Relaxed structures: TaMoSi

In TaMoSi, one Mo atom in 9 was replaced by Mn or Re. All runs used one cell of 27 atoms, in which the atoms and the lattice relaxed.

TaMoSi (P-62m), relaxed in r2SCAN+rVV10:
{"group": "P-62m", "cell": {"a": 6.899, "c": 3.306}, "sites": [["Mo", "3g", 0, 0.2592, 0.5], ["Si", "1a", 0, 0, 0], ["Si", "2d", "1/3", "2/3", 0.5], ["Ta", "3f", 0, 0.5982, 0]]}

Mn substituting for Mo in TaMoSi (P-62m), 1 in 9, relaxed in r2SCAN:
27
Lattice="6.8557 0 3.3102 -3.4276 5.9631 3.3097 -3.4276 -5.9631 3.3097" pbc="T T T"
Ta -1.355 -2.407 3.313
Si 0.008 0 3.316
Ta 2.773 0 3.311
Ta -1.355 2.407 3.313
Mo -2.529 -4.435 4.952
Si 0.045 -4.022 4.959
Si -3.424 -1.993 4.956
Si 3.432 -1.984 4.978
Mo 0.884 -1.545 4.98
Mo -1.788 0 4.954
Mo 5.078 0 4.977
Mo 0.884 1.545 4.98
Si -3.424 1.993 4.956
Si 3.432 1.984 4.978
Si 0.045 4.022 4.959
Mo -2.529 4.435 4.952
Ta 2.052 -3.569 6.62
Ta -1.362 -2.419 6.613
Ta -4.101 0 6.613
Ta 2.728 0 6.624
Ta -1.362 2.419 6.613
Ta 2.052 3.569 6.62
Si -0.077 0 6.658
Mo 0.869 -1.539 8.274
Mn -1.773 0 8.277
Mo 0.869 1.539 8.274
Si -0.066 0 9.888

Mn substituting for Mo in TaMoSi (P-62m), 1 in 9, relaxed in PBEsol:
27
Lattice="6.8322 0 3.2899 -3.4158 5.9451 3.2893 -3.4158 -5.9451 3.2893" pbc="T T T"
Ta -1.346 -2.399 3.293
Si 0.006 0 3.296
Ta 2.756 0 3.29
Ta -1.346 2.399 3.293
Mo -2.52 -4.422 4.92
Si 0.051 -4.014 4.926
Si -3.41 -1.986 4.927
Si 3.421 -1.976 4.948
Mo -1.784 0 4.923
Mo 5.058 0 4.948
Si -3.41 1.986 4.927
Si 3.421 1.976 4.948
Si 0.051 4.014 4.926
Mo -2.52 4.422 4.92
Mo 0.879 -1.54 4.95
Mo 0.879 1.54 4.95
Ta 2.049 -3.558 6.581
Ta -1.351 -2.414 6.57
Ta -4.097 0 6.572
Si -0.081 0 6.618
Ta 2.712 0 6.584
Ta -1.351 2.414 6.57
Ta 2.049 3.558 6.581
Mo 0.867 -1.535 8.223
Mn -1.771 0 8.226
Mo 0.867 1.535 8.223
Si -0.071 0 9.826

Mn substituting for Mo in TaMoSi (P-62m), 1 in 9, relaxed in r2SCAN+rVV10:
27
Lattice="6.8435 0 3.3016 -3.4215 5.9526 3.3011 -3.4215 -5.9526 3.3011" pbc="T T T"
Ta -1.353 -2.403 3.304
Si 0.008 0 3.308
Ta 2.768 0 3.302
Ta -1.353 2.403 3.304
Mo -2.524 -4.427 4.939
Si 0.046 -4.015 4.946
Si -3.417 -1.99 4.943
Mo -1.785 0 4.942
Si -3.417 1.99 4.943
Si 0.046 4.015 4.946
Mo -2.524 4.427 4.939
Si 3.426 -1.98 4.966
Mo 0.882 -1.543 4.967
Mo 5.069 0 4.964
Mo 0.882 1.543 4.967
Si 3.426 1.98 4.966
Ta 2.049 -3.563 6.603
Ta -1.359 -2.414 6.596
Ta -4.094 0 6.596
Si -0.077 0 6.642
Ta 2.722 0 6.607
Ta -1.359 2.414 6.596
Ta 2.049 3.563 6.603
Mo 0.868 -1.537 8.253
Mn -1.771 0 8.255
Mo 0.868 1.537 8.253
Si -0.067 0 9.862

Re substituting for Mo in TaMoSi (P-62m), 1 in 9, relaxed in r2SCAN:
27
Lattice="6.8971 0 3.3102 -3.4485 5.9791 3.3101 -3.4485 -5.9791 3.3101" pbc="T T T"
Ta -1.38 -2.404 3.311
Si -0.007 0 3.314
Ta 2.76 0 3.313
Si 6.887 0 3.306
Ta -1.38 2.404 3.311
Mo -2.551 -4.436 4.963
Si 0.013 -4.001 4.962
Si -3.448 -1.994 4.966
Si 3.451 -1.99 4.969
Mo 0.892 -1.553 4.967
Mo -1.793 0 4.972
Mo 5.107 0 4.961
Mo 0.892 1.553 4.967
Si -3.448 1.994 4.966
Si 3.451 1.99 4.969
Si 0.013 4.001 4.962
Mo -2.551 4.436 4.963
Ta 2.069 -3.571 6.622
Ta -1.375 -2.413 6.618
Ta -4.139 0 6.616
Si -0.007 0 6.62
Ta 2.768 0 6.623
Ta -1.375 2.413 6.618
Ta 2.069 3.571 6.622
Mo 0.882 -1.546 8.275
Re -1.785 0 8.273
Mo 0.882 1.546 8.275

Re substituting for Mo in TaMoSi (P-62m), 1 in 9, relaxed in PBEsol:
27
Lattice="6.8765 0 3.2886 -3.4382 5.9614 3.2885 -3.4382 -5.9614 3.2885" pbc="T T T"
Ta -1.373 -2.393 3.289
Si -0.008 0 3.292
Ta 2.747 0 3.291
Si 6.867 0 3.286
Ta -1.373 2.393 3.289
Mo -2.543 -4.422 4.931
Si 0.012 -3.987 4.929
Si -3.437 -1.988 4.934
Si 3.441 -1.984 4.937
Mo 0.89 -1.549 4.934
Mo -1.789 0 4.939
Mo 5.091 0 4.929
Mo 0.89 1.549 4.934
Si -3.437 1.988 4.934
Si 3.441 1.984 4.937
Si 0.012 3.987 4.929
Mo -2.543 4.422 4.931
Ta 2.065 -3.564 6.579
Ta -1.368 -2.402 6.575
Ta -4.131 0 6.573
Si -0.005 0 6.575
Ta 2.754 0 6.58
Ta -1.368 2.402 6.575
Ta 2.065 3.564 6.579
Mo 0.88 -1.542 8.221
Re -1.781 0 8.218
Mo 0.88 1.542 8.221

Re substituting for Mo in TaMoSi (P-62m), 1 in 9, relaxed in r2SCAN+rVV10:
27
Lattice="6.8851 0 3.3016 -3.4425 5.9687 3.3015 -3.4425 -5.9687 3.3015" pbc="T T T"
Ta -1.378 -2.399 3.302
Si -0.007 0 3.306
Ta 2.755 0 3.304
Si 6.875 0 3.297
Ta -1.378 2.399 3.302
Si 0.013 -3.993 4.949
Mo 5.098 0 4.948
Si 0.013 3.993 4.949
Mo -2.547 -4.428 4.951
Si -3.442 -1.991 4.953
Si 3.445 -1.986 4.956
Mo 0.891 -1.551 4.954
Mo -1.791 0 4.959
Mo 0.891 1.551 4.954
Si -3.442 1.991 4.953
Si 3.445 1.986 4.956
Mo -2.547 4.428 4.951
Ta 2.066 -3.566 6.604
Ta -1.372 -2.408 6.601
Ta -4.132 0 6.599
Si -0.006 0 6.603
Ta 2.762 0 6.606
Ta -1.372 2.408 6.601
Ta 2.066 3.566 6.604
Mo 0.881 -1.544 8.253
Re -1.783 0 8.251
Mo 0.881 1.544 8.253
